Relaxed structures: Sr2PbZrO6

In Sr2PbZrO6, every Sr atom was replaced by Mg, Ca or Sn. Each began in the structure of Sr2PbZrO6, and the atoms and the lattice relaxed within its symmetry.

Ca2PbZrO6 (Fm-3m), unstable to distortion according to a learned potential, relaxed in PBEsol (VASP):
{"group": "Fm-3m", "cell": {"a": 8.285}, "sites": [["Ca", "8c", 0.25, 0.25, 0.25], ["O", "24e", 0, 0, 0.2538], ["Pb", "4a", 0, 0, 0], ["Zr", "4b", 0, 0, 0.5]]}

Ca2PbZrO6 (Fm-3m), held on the lattice of Sr2PbZrO6, relaxed in PBEsol (VASP):
{"group": "Fm-3m", "cell": {"a": 8.351}, "sites": [["Ca", "8c", 0.25, 0.25, 0.25], ["O", "24e", 0, 0, 0.254], ["Pb", "4a", 0, 0, 0], ["Zr", "4b", 0, 0, 0.5]]}
